Relaxed structures: Mg2Sc2Pt3

In Mg2Sc2Pt3, every Pt atom was replaced by Cu, Rh or Ag. Each began in the structure of Mg2Sc2Pt3, and the atoms and the lattice relaxed within its symmetry.

Mg2Sc2Cu3 (R-3m), relaxed in PBEsol:
{"group": "R-3m", "cell": {"a": 4.547, "c": 20.397}, "sites": [["Cu", "3a", 0, 0, 0], ["Cu", "6c", 0, 0, 0.259], ["Mg", "6c", 0, 0, 0.1314], ["Sc", "6c", 0, 0, 0.3866]]}

Mg2Sc2Rh3 (R-3m), relaxed in PBEsol:
{"group": "R-3m", "cell": {"a": 4.467, "c": 21.253}, "sites": [["Mg", "6c", 0, 0, 0.1299], ["Rh", "3a", 0, 0, 0], ["Rh", "6c", 0, 0, 0.2565], ["Sc", "6c", 0, 0, 0.3807]]}

Mg2Sc2Ag3 (R-3m), held on the lattice of Mg2Sc2Pt3, relaxed in r2SCAN:
{"group": "R-3m", "cell": {"a": 4.573, "c": 21.479}, "sites": [["Ag", "3a", 0, 0, 0], ["Ag", "6c", 0, 0, 0.2564], ["Mg", "6c", 0, 0, 0.1332], ["Sc", "6c", 0, 0, 0.3892]]}

Mg2Sc2Ag3 (R-3m), held on the lattice of Mg2Sc2Pt3, relaxed in PBEsol:
{"group": "R-3m", "cell": {"a": 4.548, "c": 21.371}, "sites": [["Ag", "3a", 0, 0, 0], ["Ag", "6c", 0, 0, 0.2569], ["Mg", "6c", 0, 0, 0.1329], ["Sc", "6c", 0, 0, 0.3888]]}
